Relaxed structures: HfZrMo2N4

The Mo and Hf atoms of HfZrMo2N4 were arranged in different patterns on the sites that they share. All patterns used one cell of 16 atoms with 6 of these sites, and the atoms and the lattice relaxed.

HfZrMo2N4 (Pmm2), Pmm2 order with 46% unlike pairs, relaxed in PBEsol (VASP):
{"group": "Pmm2", "cell": {"a": 2.978, "b": 5.536, "c": 5.157}, "sites": [["Hf", "1b", 0, 0.5, 0.6669], ["Mo", "1a", 0, 0, 0.3316], ["Mo", "1c", 0.5, 0, 0.8346], ["N", "2g", 0, 0.232, 0.9963], ["N", "2h", 0.5, 0.2339, 0.5039], ["Zr", "1d", 0.5, 0.5, 0.1665]]}

HfZrMo2N4 (Pmm2), Pmm2 order with 62% unlike pairs, relaxed in PBEsol (VASP):
{"group": "Pmm2", "cell": {"a": 2.986, "b": 5.491, "c": 5.184}, "sites": [["Hf", "1c", 0.5, 0, 0.8303], ["Mo", "1a", 0, 0, 0.3346], ["Mo", "1b", 0, 0.5, 0.6667], ["N", "2g", 0, 0.2473, 0.9965], ["N", "2h", 0.5, 0.2493, 0.5026], ["Zr", "1d", 0.5, 0.5, 0.1701]]}
